Computed properties of NaLiBi2Te4 (Pmma)

This crystal was derived from NaBiS2 (P4/mmm) by replacing S by Te, then relaxing it anew from a structure of space group I41/amd, then making a 2 + 2 superlattice of Na and Li (001) planes.

Method
The geometry is from r2SCAN (VASP, 520 eV cutoff) under symmetry constraints. Single-point runs followed with the hybrid HSE06@PBE (GPAW). Values from PBEsol (VASP) follow a separate relaxation.

Computing times, on virtual CPUs of a shared server
Method | k-points | One run
r2SCAN (VASP) | 4×4×2 | not given
PBEsol (VASP) | 4×4×2 | not given
r2SCAN+rVV10 (VASP) | 4×4×2 | not given
HSE06@PBE (GPAW) | 3×3×1 | 95 s on 4 CPUs
One run is the wall time to compute the 16-atom cell from scratch, at fixed geometry with those k-points, plus any analysis of its bands, orbitals and charges, which differs between methods.

A machine-learned potential finds that this structure, once disturbed, distorts and gains at least 6 meV per atom. Spin-orbit coupling is left out of the properties listed below, though the crystal holds Bi and Te. A review of the runs doubts the band gap from PBEsol (VASP), as the k-points may have missed a band edge, or a crossing of bands.

Properties
Method | Band gap (eV) | Formation energy (eV/atom) | Volume per atom (Å³) | Harmonic-mean electron mass (m_e)
r2SCAN | 0.51 | −0.569 | 31.48 | 0.069
HSE06@PBE | 0.75 | n/a | n/a | n/a
PBEsol | 0.43 | −0.461 | 30.40 | n/a

In r2SCAN the gap is indirect; the valence edge is mainly Te p; the conduction edge is mainly Bi p.

Stability
At 0 K, the machine-learned potential PET-OMat-S finds it unstable, with imaginary vibration at the zone centre (down to 60i cm⁻¹).

Structure
The crystal is orthorhombic, Pmma (No. 51), with a = 6.273 Å, b = 6.269 Å, c = 12.808 Å. Its sites are Li 2e (1/4, 0, 0.3847); Na 2f (1/4, 1/2, 0.1230); Te 2f (3/4, 1/2, 0.1341), 2e (1/4, 0, 0.6287), 2f (1/4, 1/2, 0.3823), 2e (1/4, 0, 0.1178); Bi 2f (1/4, 1/2, 0.6236), 2e (3/4, 0, 0.1246). Na has 6 Te at 3.14 to 3.32 Å; Li has 6 Te at 3.12 to 3.42 Å; Bi has 6 Te at 3.09 to 3.16 Å.